Relaxed structures from a DFT study of Cu on Ca's site in CaF2 (Fm-3m)

They can include metastable forms and reference structures, such as a clean host or a free molecule. Learned potentials proposed many of the starting structures, and made any amorphous part.

A periodic cell (Ca19CuF40, charge -1), relaxed in r2SCAN:
60
Lattice="-2.7192 5.4383 8.1575 8.1575 5.4383 2.7192 -8.1575 5.4383 -2.7192" pbc="T T T"
Cu -8.14 5.452 -2.708
F -6.759 6.833 -1.321
Ca -2.693 2.686 -0.005
Ca -5.454 5.44 -0.03
Ca 0 5.439 0.001
Ca -2.694 8.192 -0.004
F -4.08 4.072 1.344
F -1.362 4.088 1.345
F -4.08 6.805 1.346
F -1.362 6.788 1.344
F 1.344 4.087 1.364
F 4.049 4.082 1.37
F -6.795 6.793 1.382
F 1.345 6.788 1.363
F 4.052 6.797 1.369
F -4.104 9.524 1.361
F -1.405 9.477 1.407
F 1.404 9.48 1.404
Ca -0.006 2.686 2.696
Ca -2.723 5.439 2.698
Ca 2.699 5.439 2.724
Ca -5.438 8.159 2.719
Ca -0.004 8.191 2.695
Ca -2.687 10.875 2.703
F -1.369 6.797 4.05
F -9.473 9.482 4.037
F -1.368 4.081 4.05
F 1.345 4.073 4.081
F -4.079 6.794 4.057
F 1.345 6.806 4.082
F 4.055 6.793 4.08
F 6.752 6.837 4.125
F -6.774 9.523 4.078
F -4.063 9.512 4.077
F -1.349 9.519 4.109
F 1.362 9.524 4.103
F -4.062 12.244 4.077
F -1.349 12.235 4.109
Ca 2.72 8.158 5.438
Ca -5.417 10.876 5.435
Ca -0.029 5.439 5.456
Ca -2.712 8.126 5.465
Ca 0.004 10.878 5.459
Ca -2.714 13.631 5.464
F -4.117 6.834 6.757
F -1.31 6.84 6.751
F 1.387 6.793 6.798
F -6.769 9.519 6.789
F -4.063 9.526 6.795
F -1.355 9.53 6.815
F 1.363 9.512 6.814
F 4.079 9.525 6.773
F -6.77 12.236 6.789
F -4.063 12.226 6.795
F -1.356 12.228 6.815
F 1.362 12.243 6.812
Ca -0.022 8.126 8.163
Ca 2.74 10.877 8.191
Ca -0.023 13.629 8.163
F 4.032 9.476 9.47

A periodic cell (Ca19CuF40, charge +1), relaxed in r2SCAN:
60
Lattice="-2.7192 5.4383 8.1575 8.1575 5.4383 2.7192 -8.1575 5.4383 -2.7192" pbc="T T T"
F -4.223 4.071 -1.34
F -6.666 6.997 -1.284
Cu 0.003 0.003 0
Ca -2.78 2.77 0.02
Ca 0.002 5.438 0.001
Ca -5.447 5.549 0.015
Ca -2.747 8.1 0.006
F 0.979 9.93 1.206
F -4.089 4.108 1.335
F -1.38 3.913 1.42
F 4.039 4.102 1.368
F 1.34 4.217 1.383
F -1.351 6.674 1.355
F -6.801 6.831 1.418
F -4.082 6.795 1.439
F 1.403 6.966 1.351
F -1.497 9.346 1.408
F -4.139 9.511 1.361
Ca 2.743 5.459 2.731
Ca -0.073 8.153 2.71
Ca -2.731 10.774 2.718
Ca 0.092 2.771 2.768
Ca -2.716 5.415 2.757
Ca -5.436 8.162 2.757
F 7.172 6.401 3.904
F 1.359 9.532 3.936
F -1.377 12.245 3.933
F -1.367 6.796 4.048
F 1.381 6.831 4.048
F -4.088 12.185 4.04
F 1.37 4.132 4.119
F 4.206 6.8 4.077
F -6.923 9.517 4.083
F -4.098 9.487 4.111
F -1.351 9.522 4.111
F -1.339 4.072 4.227
F -4.077 6.786 4.224
F -9.888 9.913 4.257
Ca 0.014 5.546 5.442
Ca -2.642 8.165 5.45
Ca 2.719 8.157 5.402
Ca -5.46 10.86 5.427
Ca -0.002 10.9 5.401
Ca -2.809 13.545 5.389
F 1.363 9.521 6.721
F 4.084 9.486 6.741
F -1.337 12.403 6.739
F 1.422 6.807 6.798
F -1.221 6.969 6.75
F -4.12 9.351 6.808
F -1.365 9.642 6.804
F -4.057 12.098 6.777
F -6.757 12.214 6.791
F 1.37 12.21 6.823
F -3.697 6.387 6.953
Ca 2.729 10.766 8.142
Ca 0.063 13.548 8.14
Ca 0.027 8.213 8.152
F 3.946 9.316 9.443
F 1.508 12.247 9.498

A periodic cell (Ca19CuF40, charge +1, atomic moments summing to 2 μB), relaxed in r2SCAN:
60
Lattice="-2.7192 5.4383 8.1575 8.1575 5.4383 2.7192 -8.1575 5.4383 -2.7192" pbc="T T T"
F -4.08 6.793 -1.361
F -6.77 6.855 -1.403
F -4.165 4.066 -1.342
Ca -2.72 2.715 0.013
Ca 0.001 5.439 0.001
Ca -5.441 5.483 0.001
Ca -2.739 8.116 0.005
Cu -0.001 10.876 0.007
F 1.11 9.795 1.224
F -1.373 9.483 1.296
F -1.361 3.984 1.391
F -4.067 4.081 1.351
F 1.365 4.141 1.365
F 4.079 4.086 1.361
F -6.794 6.812 1.362
F -4.085 6.786 1.408
F -1.351 6.751 1.371
F 1.392 6.899 1.354
F -4.079 9.505 1.365
Ca 0.044 2.737 2.733
Ca -2.712 5.423 2.745
Ca 2.744 5.452 2.727
Ca -5.44 8.164 2.744
Ca -0.022 8.164 2.706
Ca -2.721 10.835 2.72
F 7.058 6.535 3.943
F 1.364 9.523 3.998
F -1.373 12.244 3.997
F 1.375 4.097 4.087
F -1.352 6.809 4.088
F 1.375 6.808 4.063
F 4.173 6.795 4.081
F -6.891 9.521 4.078
F -4.093 9.509 4.095
F -1.365 9.507 4.068
F -4.091 12.219 4.072
F -1.344 4.073 4.164
F -4.081 6.794 4.163
F -9.778 9.784 4.225
Ca 0.003 5.483 5.44
Ca 2.723 8.153 5.415
Ca -5.462 10.865 5.431
Ca -0.005 10.894 5.412
Ca -2.762 13.58 5.426
Ca -2.694 8.153 5.454
F 1.364 6.811 6.794
F -4.109 9.416 6.805
F 1.368 9.531 6.751
F 4.077 9.505 6.793
F -1.367 9.569 6.787
F -4.083 12.173 6.793
F 1.35 12.236 6.807
F -1.357 12.334 6.768
F -3.825 6.519 6.943
F -1.341 6.838 6.857
Ca 0.002 13.601 8.146
Ca 0.022 8.201 8.151
Ca 2.725 10.832 8.159
F 1.449 12.251 9.5
F 4.048 9.456 9.552

A periodic cell (Ca19CuF40, charge +3, atomic moments summing to 3.9 μB), relaxed in r2SCAN:
60
Lattice="-2.7192 5.4383 8.1575 8.1575 5.4383 2.7192 -8.1575 5.4383 -2.7192" pbc="T T T"
F -4.182 4.078 -1.308
F -4.296 6.793 -1.305
Ca 0.012 5.411 0.031
Ca -2.856 2.819 0.056
Ca -2.856 7.982 0.076
Ca -5.38 5.37 0.166
Cu 0.014 10.536 0.312
F -1.159 9.24 0.974
F -6.811 6.786 1.192
F -1.38 3.954 1.414
F 1.417 3.966 1.357
F 1.387 6.796 1.356
F -3.993 9.482 1.367
F -4.071 4.074 1.515
F -4.096 6.729 1.482
F -1.374 6.68 1.465
F 1.229 9.762 1.519
Ca 2.818 5.402 2.696
Ca -5.443 8.16 2.724
Ca -2.776 10.895 2.732
Ca -0.017 2.756 2.77
Ca 0.059 8.058 2.76
Ca -2.716 5.394 2.868
F -1.35 9.531 3.877
F 1.433 4.047 4.043
F -1.397 12.254 4.03
F 1.465 6.744 4.061
F -4.056 6.845 4.145
F 4.183 6.804 4.086
F 1.369 9.444 4.104
F -6.916 9.5 4.104
F -4.173 9.586 4.059
F -4.108 12.219 4.114
F -1.31 4.061 4.231
F 7.234 6.322 4.156
F -1.308 6.813 4.176
Ca -2.727 8.356 5.277
Ca 0.166 5.405 5.369
Ca -5.546 10.9 5.449
Ca -0.006 10.878 5.358
Ca -2.709 13.502 5.432
Ca 2.722 8.134 5.496
F -1.402 6.765 6.381
F -1.374 9.512 6.73
F 1.368 9.582 6.746
F 1.318 12.269 6.706
F 1.314 6.814 6.808
F -4.143 9.553 6.804
F -1.368 12.218 6.783
F -4.153 12.322 6.833
F -4.011 7.296 6.876
F 4.076 9.5 7.015
F -1.776 14.899 7.188
Ca 0.091 8.275 8.08
Ca 2.639 10.971 8.053
Ca -0.002 13.541 8.159
F -1.463 6.528 8.368
F 1.557 9.482 9.482
F 1.402 12.25 9.504
F 4.201 10.761 9.795

A periodic cell (Ca19CuF40, charge -3), relaxed in r2SCAN:
60
Lattice="-2.7192 5.4383 8.1575 8.1575 5.4383 2.7192 -8.1575 5.4383 -2.7192" pbc="T T T"
Cu -7.518 6.068 -2.057
F -5.66 7.919 -0.196
Ca -5.49 5.543 -0.071
Ca -2.753 2.692 -0.036
Ca -2.785 8.188 -0.05
F -4.151 4.047 1.298
F -1.43 4.148 1.255
F 1.207 4.161 1.295
F 1.301 6.728 1.329
F -1.39 6.803 1.279
F -4.017 6.729 1.371
F 3.998 6.792 1.362
F -1.477 9.43 1.412
F -4.11 9.54 1.367
F -6.881 6.674 1.519
F 1.59 9.239 1.593
Ca -5.458 8.108 2.597
Ca 0.093 2.621 2.675
Ca -2.727 5.38 2.655
Ca 2.634 5.35 2.686
Ca -0.039 8.169 2.673
Ca -2.697 10.861 2.688
F -1.379 4.027 3.986
F -1.422 6.741 3.956
F 3.925 6.74 4.036
F -4.106 6.766 4.012
F 1.274 6.778 4.036
F -9.436 9.425 3.969
F -6.751 9.452 4.042
F -4.07 9.465 4.019
F -4.05 12.23 4.031
F 1.275 4.104 4.13
F -1.393 9.472 4.114
F 1.297 9.483 4.159
F -1.361 12.17 4.172
F 6.461 7.064 4.328
Ca -0.047 5.42 5.442
Ca -2.743 8.097 5.437
Ca 2.674 8.127 5.399
Ca -5.402 10.833 5.362
Ca -2.711 13.613 5.433
Ca -0.036 10.802 5.504
F -1.134 7.017 6.511
F 1.436 6.716 6.739
F -4.199 6.866 6.694
F -6.725 9.526 6.739
F -4.071 9.512 6.728
F 4.061 9.503 6.713
F -6.644 12.17 6.676
F -4.047 12.193 6.724
F 1.343 9.443 6.842
F -1.403 9.545 6.827
F -1.361 12.222 6.819
F 1.356 12.197 6.837
Ca -2.775 10.888 8.11
Ca -0.018 13.61 8.149
Ca 2.736 10.861 8.165
Ca -0.078 8.091 8.288
F 3.957 9.378 9.371
F 1.335 9.601 9.469

A periodic cell (Ca19CuF40, charge -2, atomic moments summing to 0.5 μB), relaxed in r2SCAN:
60
Lattice="-2.7192 5.4383 8.1575 8.1575 5.4383 2.7192 -8.1575 5.4383 -2.7192" pbc="T T T"
F -6.599 6.983 -1.151
Ca -2.708 2.701 -0.007
Ca -5.432 5.442 -0.002
Ca 0.006 5.443 0.005
Ca -2.711 8.185 -0.01
F -4.082 4.073 1.332
F -1.366 4.113 1.321
F -4.082 6.813 1.331
F -1.366 6.773 1.32
F 1.32 4.117 1.375
F 4.008 4.095 1.384
F -6.796 6.788 1.447
F 1.323 6.777 1.374
F 4.01 6.789 1.386
F -4.153 9.535 1.361
F -1.544 9.357 1.544
F 1.542 9.363 1.551
Ca -0.012 2.7 2.719
Ca -2.717 5.442 2.675
Ca 2.674 5.443 2.725
Ca -5.433 8.162 2.724
Ca -0.006 8.186 2.719
Ca -2.707 10.883 2.724
F -9.325 9.359 3.905
F -1.374 4.097 4.01
F -4.071 6.789 4.006
F -1.375 6.792 4.007
F 1.331 4.071 4.09
F 1.332 6.811 4.09
F 4.004 6.79 4.08
F -6.716 9.535 4.086
F -4.04 9.511 4.077
F -4.041 12.249 4.075
F -1.334 9.534 4.157
F 1.363 9.532 4.16
F -1.335 12.23 4.16
F 6.612 6.968 4.264
Ca -0.001 5.444 5.443
Ca -2.698 8.14 5.448
Ca 2.725 8.162 5.445
Ca -5.385 10.882 5.441
Ca -2.703 13.624 5.446
Ca 0.007 10.881 5.49
F -4.252 6.967 6.614
F -1.165 6.967 6.622
F 4.086 9.535 6.726
F 1.443 6.789 6.804
F -6.718 9.532 6.783
F 1.372 9.513 6.835
F -4.03 9.551 6.791
F -1.342 9.552 6.846
F -6.715 12.226 6.781
F -4.027 12.212 6.792
F -1.342 12.212 6.845
F 1.373 12.252 6.839
Ca 0.002 8.138 8.173
Ca 2.725 10.88 8.17
Ca 0.001 13.625 8.177
F 3.907 9.361 9.336
Cu 5.437 10.872 10.867

A periodic cell (Ca19CuF40, atomic moments summing to 1 μB), relaxed in r2SCAN:
60
Lattice="-2.7192 5.4383 8.1575 8.1575 5.4383 2.7192 -8.1575 5.4383 -2.7192" pbc="T T T"
F -4.138 4.066 -1.348
F -6.644 6.977 -1.266
Ca -2.671 2.666 0.005
Ca 0.005 5.443 0.006
Ca -5.446 5.483 -0.01
Ca -2.739 8.125 0.007
F 1.125 9.806 1.249
F -4.051 4.068 1.325
F -1.359 3.974 1.383
F 4.041 4.102 1.378
F 1.346 4.192 1.377
F -1.351 6.716 1.358
F -6.796 6.804 1.416
F -4.09 6.789 1.397
F 1.385 6.923 1.36
F -1.474 9.379 1.413
F -4.125 9.521 1.367
Ca 0.047 2.722 2.731
Ca -2.711 5.418 2.726
Ca 2.726 5.464 2.732
Ca -5.443 8.165 2.746
Ca -0.023 8.187 2.701
Ca -2.692 10.83 2.712
F 7.067 6.54 3.972
F 1.373 9.525 4.022
F -1.364 12.244 4.025
F -1.348 4.081 4.136
F 1.356 4.099 4.1
F -4.081 6.798 4.135
F -1.359 6.812 4.054
F 1.373 6.817 4.077
F 4.171 6.795 4.088
F -6.874 9.534 4.08
F -4.078 9.506 4.094
F -1.346 9.518 4.124
F -4.07 12.224 4.069
F -9.756 9.759 4.181
Ca 2.737 8.162 5.419
Ca -5.435 10.865 5.434
Ca 0.005 10.905 5.445
Ca -2.757 13.607 5.434
Ca -0.02 5.491 5.452
Ca -2.686 8.132 5.47
F 1.407 6.81 6.796
F -1.255 6.917 6.786
F -4.094 9.416 6.803
F 1.382 9.539 6.766
F 4.084 9.518 6.759
F -1.359 9.597 6.811
F -4.053 12.146 6.79
F -6.743 12.22 6.786
F -1.35 12.34 6.779
F 1.347 12.263 6.846
F -3.851 6.541 6.897
Cu -2.712 5.444 8.145
Ca 0.029 8.202 8.162
Ca 2.74 10.844 8.179
Ca -0.038 13.658 8.158
F 3.955 9.366 9.457
F 1.424 12.255 9.515

A periodic cell (Ca19CuF40, charge +2, atomic moments summing to 2.9 μB), relaxed in r2SCAN:
60
Lattice="-2.7192 5.4383 8.1575 8.1575 5.4383 2.7192 -8.1575 5.4383 -2.7192" pbc="T T T"
F -4.154 4.063 -1.335
F -4.271 6.815 -1.334
Ca -2.711 2.736 -0.05
Ca -0.004 5.451 0.025
Ca -2.806 8.098 0.012
Ca -5.339 5.372 0.128
Cu -0.085 10.474 0.242
F -6.8 6.784 1.168
F -1.209 9.29 1.225
F -1.354 3.95 1.407
F 1.392 3.976 1.368
F -4.025 4.068 1.429
F -4.071 6.777 1.398
F 1.362 6.842 1.376
F 4.052 6.802 1.351
F -4.013 9.513 1.369
F -1.359 6.714 1.451
F 1.2 9.801 1.523
Ca 2.79 5.429 2.71
Ca -5.435 8.158 2.71
Ca -0.026 2.773 2.782
Ca -2.708 5.418 2.794
Ca 0.034 8.082 2.82
Ca -2.76 10.882 2.767
F 7.095 6.338 4.007
F -4.051 6.84 4.04
F -1.376 9.526 4
F -1.392 12.284 4.029
F 1.406 4.062 4.059
F 1.453 6.76 4.093
F 4.212 6.811 4.087
F -6.891 9.514 4.094
F 1.39 9.472 4.113
F -4.175 9.575 4.071
F -4.085 12.243 4.126
F -1.316 4.085 4.219
F -1.321 6.814 4.19
Ca 0.134 5.42 5.407
Ca -2.837 8.29 5.414
Ca -0.007 10.895 5.39
Ca 2.776 8.163 5.473
Ca -5.509 10.914 5.465
Ca -2.74 13.595 5.48
F -1.331 6.846 6.494
F -4.12 6.997 6.732
F 1.351 12.265 6.731
F 1.352 6.838 6.803
F -1.366 9.55 6.768
F 1.401 9.591 6.765
F -4.125 9.67 6.825
F -1.366 12.27 6.782
F -4.14 12.359 6.83
F 4.097 9.529 6.914
F -1.609 14.997 7.17
Ca 0.089 8.298 8.079
Ca 2.754 10.992 8.163
Ca 0.019 13.55 8.161
F -1.537 6.561 8.418
F 1.437 9.52 9.489
F 4.113 9.859 9.729

A periodic cell (Ca19CuF40, charge -4, atomic moments summing to 0.3 μB), relaxed in r2SCAN:
60
Lattice="-2.7192 5.4383 8.1575 8.1575 5.4383 2.7192 -8.1575 5.4383 -2.7192" pbc="T T T"
F -4.082 4.082 -1.268
F -6.629 6.962 -1.073
Ca -2.612 2.58 -0.117
Ca -5.466 5.403 0.013
Ca -2.741 8.145 0.003
Ca -0.009 5.45 0.103
F -4.105 3.976 1.342
F -4.111 6.751 1.336
F 3.949 3.997 1.427
F -1.376 4.057 1.362
F -1.412 6.745 1.354
F 1.293 6.77 1.447
F -4.157 9.442 1.406
F 1.274 4.098 1.469
F -6.809 6.713 1.519
F 3.917 6.682 1.49
F -1.487 9.347 1.496
F 1.427 9.37 1.537
Ca -2.752 5.321 2.657
Ca -2.702 10.859 2.687
Ca -0.006 2.675 2.806
Ca 2.657 5.335 2.796
Ca -0.039 8.15 2.821
Ca -5.479 8.09 2.879
F -4.084 6.602 3.918
F -1.489 6.716 3.948
F -9.386 9.29 3.98
F -4.014 9.51 4.025
F -1.374 4.07 4.067
F 1.352 6.687 4.083
F 4.006 6.725 4.133
F -6.802 9.511 4.117
F -1.396 9.586 4.102
F -4.03 12.162 4.123
F 1.32 3.998 4.196
F 1.383 9.507 4.155
F -1.319 12.198 4.226
F 6.653 6.946 4.336
Ca -2.703 8.147 5.454
Ca 2.637 8.083 5.5
Ca -5.381 10.712 5.508
Ca -2.717 13.563 5.489
Ca -0.145 5.551 5.573
Ca -0.013 10.723 5.563
F -5.182 7.893 5.665
F -0.207 7.926 5.696
F 4.122 9.398 6.724
F -6.732 12.16 6.808
F -4.061 12.16 6.835
F 1.249 12.154 6.85
F 1.517 6.656 6.923
F 1.473 9.522 6.945
F -3.964 9.584 6.905
F -1.383 12.178 6.905
F -1.398 9.601 6.987
Cu -2.724 6.212 7.385
Ca -0.07 8.033 8.09
Ca 0.007 13.594 8.233
Ca 2.79 10.973 8.288
F 3.872 9.266 9.337

A periodic cell (Ca19CuF40, charge +3, net moment 4 μB), relaxed in HSE06:
60
Lattice="-2.7192 5.4383 8.1575 8.1575 5.4383 2.7192 -8.1575 5.4383 -2.7192" pbc="T T T"
F -4.203 4.076 -1.312
F -4.308 6.79 -1.291
Ca -2.849 2.852 0.03
Ca 0 5.41 0.019
Ca -2.866 7.967 0.078
Ca -5.374 5.37 0.183
Cu 0.021 10.524 0.323
F -1.147 9.218 0.931
F -6.815 6.779 1.177
F -1.375 3.925 1.422
F 1.421 3.957 1.352
F 1.39 6.8 1.353
F -3.984 9.492 1.364
F -4.069 4.079 1.516
F -4.101 6.74 1.497
F -1.376 6.655 1.453
F 1.216 9.786 1.544
Ca 2.826 5.406 2.69
Ca -5.449 8.167 2.72
Ca -2.778 10.903 2.738
Ca -0.016 2.764 2.789
Ca 0.047 8.043 2.758
Ca -2.709 5.402 2.874
F -1.375 9.52 3.873
F 1.44 4.057 4.047
F -1.402 12.257 4.033
F 1.483 6.746 4.057
F 4.214 6.814 4.065
F 1.361 9.436 4.114
F -6.933 9.508 4.101
F -4.18 9.583 4.058
F -4.111 12.224 4.099
F -1.303 4.066 4.239
F 7.267 6.283 4.182
F -1.305 6.822 4.162
F -4.069 6.85 4.158
Ca -2.74 8.351 5.297
Ca 0.169 5.421 5.353
Ca -0.019 10.871 5.351
Ca -2.706 13.492 5.427
Ca 2.731 8.141 5.494
Ca -5.543 10.912 5.456
F -1.41 6.731 6.427
F -1.365 9.501 6.724
F 1.318 12.262 6.69
F 1.321 6.823 6.806
F -4.148 9.602 6.798
F 1.369 9.578 6.751
F -1.374 12.206 6.776
F -4.167 12.369 6.818
F -3.983 7.243 6.932
F 4.085 9.509 7.031
F -1.797 14.885 7.212
Ca 2.63 10.963 8.039
Ca 0.105 8.277 8.092
Ca -0.007 13.529 8.141
F -1.465 6.522 8.331
F 1.561 9.485 9.481
F 1.404 12.252 9.48
F 4.208 10.805 9.799

A periodic cell (Ca19CuF40, charge +2, net moment 3 μB), relaxed in HSE06:
60
Lattice="-2.7192 5.4383 8.1575 8.1575 5.4383 2.7192 -8.1575 5.4383 -2.7192" pbc="T T T"
F -4.166 4.059 -1.334
F -4.295 6.81 -1.33
Ca -2.712 2.748 -0.051
Ca 0.003 5.45 0.022
Ca -2.816 8.091 0.013
Ca -5.331 5.367 0.15
Cu -0.096 10.435 0.266
F -6.797 6.783 1.158
F -1.189 9.236 1.207
F -1.346 3.917 1.412
F 1.4 3.966 1.369
F -4.023 4.07 1.442
F -1.358 6.676 1.426
F -4.068 6.782 1.4
F 1.368 6.852 1.373
F -4.002 9.516 1.371
F 1.169 9.888 1.567
Ca 2.799 5.431 2.71
Ca -5.43 8.16 2.706
Ca -0.019 2.774 2.794
Ca -2.695 5.421 2.8
Ca 0.036 8.067 2.826
Ca -2.767 10.883 2.773
F 7.101 6.286 4.003
F -4.05 6.843 4.032
F -1.379 9.528 3.991
F -1.388 12.278 4.026
F 1.413 4.068 4.065
F -1.308 6.804 4.144
F 1.476 6.76 4.091
F 4.228 6.813 4.082
F -6.911 9.524 4.089
F 1.391 9.458 4.129
F -4.182 9.573 4.076
F -4.085 12.244 4.121
F -1.305 4.078 4.242
Ca 0.133 5.443 5.391
Ca -2.823 8.287 5.402
Ca 0.001 10.881 5.388
Ca 2.781 8.172 5.486
Ca -5.521 10.925 5.463
Ca -2.738 13.589 5.475
F -1.337 6.835 6.522
F -4.157 7.062 6.693
F 1.354 12.271 6.715
F 1.352 6.844 6.805
F -1.362 9.546 6.766
F 1.404 9.596 6.777
F -4.127 9.704 6.822
F -1.368 12.257 6.773
F -4.156 12.397 6.816
F 4.112 9.533 6.93
F -1.641 14.943 7.239
Ca 0.098 8.303 8.08
Ca 0.029 13.534 8.149
Ca 2.764 11 8.162
F -1.589 6.546 8.337
F 1.442 9.52 9.493
F 1.331 12.236 9.501
F 4.115 9.942 9.755

A periodic cell (Ca19CuF40, charge +1, net moment 2 μB), relaxed in HSE06:
60
Lattice="-2.7192 5.4383 8.1575 8.1575 5.4383 2.7192 -8.1575 5.4383 -2.7192" pbc="T T T"
Cu -8.155 5.44 -2.709
F -4.159 4.066 -1.357
F -6.517 7.134 -1.063
Ca -2.736 8.11 -0.061
Ca -2.747 2.737 0.018
Ca 0.005 5.437 0.003
Ca -5.41 5.531 0.033
F -1.197 9.643 0.905
F 1.209 9.993 1.227
F -4.071 4.09 1.318
F -1.372 4.026 1.404
F 3.979 4.115 1.397
F 1.327 4.271 1.377
F -4.057 6.808 1.413
F -1.337 6.846 1.409
F 1.396 6.987 1.358
F -3.978 9.505 1.383
F -6.812 6.813 1.48
Ca -2.704 5.436 2.743
Ca 2.755 5.476 2.738
Ca -5.423 8.151 2.749
Ca 0.021 8.182 2.714
Ca -2.731 10.872 2.713
Ca 0.082 2.781 2.778
F 7.23 6.646 3.934
F -1.383 9.502 3.952
F 1.357 9.53 3.993
F -4.142 12.196 4.039
F -1.389 12.234 3.973
F 1.428 4.127 4.121
F 1.373 6.816 4.061
F 4.195 6.807 4.085
F -6.918 9.513 4.075
F -4.088 9.504 4.103
F -1.323 4.08 4.188
F -4.075 6.794 4.17
F -1.332 6.82 4.2
Ca 0.01 5.452 5.449
Ca -2.728 8.135 5.447
Ca 2.708 8.173 5.412
Ca -5.472 10.848 5.424
Ca -0.008 10.886 5.416
Ca -2.796 13.534 5.378
F 4.102 9.512 6.668
F 1.267 6.815 6.782
F -4.108 9.318 6.805
F -1.374 9.478 6.751
F 1.342 9.514 6.75
F -4.04 12.029 6.79
F -6.708 12.211 6.772
F 1.355 12.23 6.834
F -1.342 12.295 6.758
F -3.927 6.293 6.937
F -1.817 15.107 6.949
F -1.512 6.68 7.234
Ca 2.693 10.787 8.124
Ca 0.032 13.581 8.144
Ca 0.021 8.208 8.222
F 3.756 9.136 9.184
F 1.448 12.256 9.513

A periodic cell (Ca19CuF40, net moment 1 μB), relaxed in HSE06:
60
Lattice="-2.7192 5.4383 8.1575 8.1575 5.4383 2.7192 -8.1575 5.4383 -2.7192" pbc="T T T"
F -4.149 4.07 -1.356
F -6.649 6.974 -1.271
Ca -2.685 2.674 0.009
Ca 0.005 5.442 0.004
Ca -5.447 5.489 -0.012
Ca -2.73 8.133 0.006
F -4.056 4.069 1.329
F 1.13 9.793 1.254
F -1.359 3.962 1.384
F 4.036 4.099 1.372
F 1.343 4.196 1.377
F -1.349 6.706 1.357
F -6.794 6.805 1.414
F -4.086 6.791 1.396
F 1.389 6.933 1.358
F -1.477 9.376 1.417
F -4.129 9.519 1.371
Ca 0.053 2.718 2.732
Ca -2.715 5.415 2.726
Ca 2.727 5.459 2.732
Ca -5.445 8.163 2.748
Ca -0.033 8.188 2.702
Ca -2.691 10.825 2.715
F 7.057 6.545 3.974
F 1.374 9.525 4.017
F -1.362 12.244 4.023
F -1.349 4.083 4.138
F 1.354 4.098 4.099
F -4.08 6.797 4.142
F -1.361 6.808 4.053
F 1.378 6.818 4.071
F 4.177 6.793 4.087
F -6.879 9.535 4.08
F -4.083 9.504 4.096
F -1.346 9.52 4.123
F -4.067 12.226 4.07
F -9.75 9.763 4.18
Ca 2.738 8.162 5.417
Ca -5.436 10.868 5.433
Ca 0.007 10.908 5.442
Ca -2.761 13.609 5.436
Ca -0.017 5.498 5.451
Ca -2.678 8.135 5.467
F 1.413 6.811 6.794
F -1.25 6.928 6.775
F -4.1 9.403 6.807
F 1.378 9.536 6.767
F 4.083 9.517 6.76
F -1.359 9.606 6.813
F -4.05 12.139 6.79
F -6.738 12.223 6.792
F 1.348 12.258 6.841
F -1.35 12.351 6.779
F -3.853 6.549 6.9
Cu -2.711 5.446 8.151
Ca 0.023 8.192 8.162
Ca 2.738 10.838 8.179
Ca -0.026 13.652 8.152
F 3.958 9.371 9.46
F 1.435 12.253 9.523

A periodic cell (Ca19CuF40, charge -1), relaxed in HSE06:
60
Lattice="-2.7192 5.4383 8.1575 8.1575 5.4383 2.7192 -8.1575 5.4383 -2.7192" pbc="T T T"
Cu -8.14 5.452 -2.708
F -6.759 6.833 -1.321
Ca -2.693 2.686 -0.005
Ca -5.454 5.44 -0.03
Ca 0 5.439 0.001
Ca -2.694 8.192 -0.004
F -4.08 4.072 1.344
F -1.362 4.088 1.345
F -4.08 6.805 1.346
F -1.362 6.788 1.344
F 1.344 4.087 1.364
F 4.049 4.082 1.37
F -6.795 6.793 1.382
F 1.345 6.788 1.363
F 4.052 6.797 1.369
F -4.104 9.524 1.361
F -1.405 9.477 1.407
F 1.404 9.48 1.404
Ca -0.006 2.686 2.696
Ca -2.723 5.439 2.698
Ca 2.699 5.439 2.724
Ca -5.438 8.159 2.719
Ca -0.004 8.191 2.695
Ca -2.687 10.875 2.703
F -1.369 6.797 4.05
F -9.473 9.482 4.037
F -1.368 4.081 4.05
F 1.345 4.073 4.081
F -4.079 6.794 4.057
F 1.345 6.806 4.082
F 4.055 6.793 4.08
F 6.752 6.837 4.125
F -6.774 9.523 4.078
F -4.063 9.512 4.077
F -1.349 9.519 4.109
F 1.362 9.524 4.103
F -4.062 12.244 4.077
F -1.349 12.235 4.109
Ca 2.72 8.158 5.438
Ca -5.417 10.876 5.435
Ca -0.029 5.439 5.456
Ca -2.712 8.126 5.465
Ca 0.004 10.878 5.459
Ca -2.714 13.631 5.464
F -4.117 6.834 6.757
F -1.31 6.84 6.751
F 1.387 6.793 6.798
F -6.769 9.519 6.789
F -4.063 9.526 6.795
F -1.355 9.53 6.815
F 1.363 9.512 6.814
F 4.079 9.525 6.773
F -6.77 12.236 6.789
F -4.063 12.226 6.795
F -1.356 12.228 6.815
F 1.362 12.243 6.812
Ca -0.022 8.126 8.163
Ca 2.74 10.877 8.191
Ca -0.023 13.629 8.163
F 4.032 9.476 9.47
